Relaxed structures: B12PbSn

Hydrostatic pressure was applied to B12PbSn. The atoms and the lattice relaxed at each pressure.

B12PbSn (P4/mmm), at 3 GPa, relaxed in PBE (VASP):
{"group": "P4/mmm", "cell": {"a": 4.184, "c": 8.369}, "sites": [["B", "2h", 0.5, 0.5, 0.1007], ["B", "2h", 0.5, 0.5, 0.3984], ["B", "8t", 0.2023, 0.5, 0.2491], ["Pb", "1b", 0, 0, 0.5], ["Sn", "1a", 0, 0, 0]]}

B12PbSn (P4/mmm), at 6 GPa, relaxed in PBE (VASP):
{"group": "P4/mmm", "cell": {"a": 4.16, "c": 8.319}, "sites": [["B", "2h", 0.5, 0.5, 0.1006], ["B", "2h", 0.5, 0.5, 0.3985], ["B", "8t", 0.202, 0.5, 0.2491], ["Pb", "1b", 0, 0, 0.5], ["Sn", "1a", 0, 0, 0]]}

B12PbSn (P4/mmm), at 12 GPa, relaxed in PBE (VASP):
{"group": "P4/mmm", "cell": {"a": 4.115, "c": 8.229}, "sites": [["B", "2h", 0.5, 0.5, 0.1003], ["B", "2h", 0.5, 0.5, 0.3988], ["B", "8t", 0.2015, 0.5, 0.249], ["Pb", "1b", 0, 0, 0.5], ["Sn", "1a", 0, 0, 0]]}
